Crystal record: Li4WO4 (I4/mmm)

This crystal was built from Ag4WO4 (I4/m; itself made from Na4WO4 by substitution) by replacing Ag by Li.

We optimised the atoms and lattice with plane-wave LDA in VASP, keeping the symmetry. We then ran r2SCAN (VASP) on the result. For comparison we relaxed it with the machine-learned potential MACE-MPA-0.

Computing times, on virtual CPUs of a shared server
Method | k-points | One run
LDA (VASP) | 6×6×6 | 47 s on 1 CPU
r2SCAN (VASP) | 6×6×6 | 4.9 min on 1 CPU
MACE-MPA-0 | n/a | under 1 s on 1 CPU
One run is the wall time to compute the 9-atom cell from scratch, at fixed geometry with those k-points, plus any analysis of its bands, orbitals and charges, which differs between methods.

A machine-learned potential finds that this structure, once disturbed, distorts and gains at least 76 meV per atom. Spin-orbit coupling is left out of the properties listed below, though the crystal holds W.

The crystal is tetragonal (I4/mmm). Its primitive cell in JSON:
{"lattice_angstrom": [[-3.3823, 3.3823, 1.9994], [3.3823, -3.3823, 1.9994], [3.3823, 3.3823, -1.9994]], "species": ["O", "O", "O", "O", "Li", "Li", "Li", "Li", "W"], "fractional": [[0.7226, 0.0, 0.7226], [0.0, 0.7226, 0.7226], [0.0, 0.2774, 0.2774], [0.2774, 0.0, 0.2774], [0.1794, 0.5, 0.6794], [0.5, 0.1794, 0.6794], [0.5, 0.8206, 0.3206], [0.8206, 0.5, 0.3206], [0.0, 0.0, 0.0]]}

Property | Method and value
Band gap (eV) | LDA gives 0.36, r2SCAN gives 0.94
Formation energy (eV/atom) | LDA gives −2.160
Volume per atom (Å³) | LDA gives 10.17, MACE-MPA-0 gives 11.35
Bulk modulus (GPa) | MACE-MPA-0 gives 93

In LDA the gap is indirect; the valence edge is mainly W d; the conduction edge is mainly W d.

At 0 K, MACE-MPA-0 finds it unstable, with imaginary vibration at the zone centre (down to 33i cm⁻¹).